Computed properties of Cs6RbKHg4P4 (Cm)

This crystal was built from Cs3KAu2P2 (Pm) by replacing 50% of the K by Rb in an ordered pattern, then replacing Au by Hg.

Structure relaxed by PBEsol in our DFT code. Also run on that structure: the hybrid HSE06 (our DFT code).

Computing times, on virtual CPUs of a shared AMD EPYC server
Method | k-points | One run
PBEsol (our DFT code) | 5×4×4 | 2.4 min on 2 CPUs
r2SCAN (VASP) | 5×4×4 | not given
mBEEF (VASP) | 5×4×4 | not given
DD-r2SCANH (our DFT code) | 3×2×2 | 96 s on 4 CPUs
HSE06 (our DFT code) | 5×4×4 | 2.6 min on 12 CPUs
One run is the wall time to compute the 16-atom cell from scratch, at fixed geometry with those k-points, plus any analysis of its bands, orbitals and charges, which differs between methods. One run of DD-r2SCANH (our DFT code) leaves out the run for its permittivity.

An atom moved by 1.8 Å as the cell relaxed, so its bonds may not be those that it was built with. The cell's proportions changed by 68% as it relaxed. A machine-learned potential finds that this structure, once disturbed, distorts and gains at least 20 meV per atom. Spin-orbit coupling is left out of the properties listed below, though the crystal holds Hg. The formation energy's elemental references include orthorhombic P.

The crystal is monoclinic (Cm). Its primitive cell in fractional coordinates:
a, b, c = 8.883, 11.857, 11.857 Å; α, β, γ = 87.48°, 54.32°, 54.32°
P 0.564 0.2061 0.0355
P 0.564 0.5355 0.7061
P 0.8135 0.8881 0.3881
P 0.9287 0.5134 0.0134
Rb 0.8262 0.1596 0.6596
K 0.5852 0.8091 0.3091
Cs 0.0298 0.9327 0.0137
Cs 0.0298 0.5137 0.4327
Cs 0.6701 0.8824 0.9188
Cs 0.6701 0.4188 0.3824
Cs 0.2062 0.2108 0.7108
Cs 0.4663 0.5517 0.0517
Hg 0.2317 0.3521 0.0411
Hg 0.0476 0.7956 0.4878
Hg 0.2317 0.5411 0.8521
Hg 0.0476 0.9878 0.2956

Property | Method and value
Band gap (eV) | PBEsol gives 0.70, HSE06 gives 1.18
Formation energy (eV/atom) | PBEsol gives −0.233
Volume per atom (Å³) | PBEsol gives 46.01
Harmonic-mean electron mass (m_e) | PBEsol gives 1.014, HSE06 gives 0.948

In PBEsol the gap is indirect. The hybrid DD-r2SCANH in our DFT code disagrees on the band gap, giving 1.70 eV.

At 0 K, the machine-learned potential PET-OMAD-S finds a vibration that is very soft or unstable.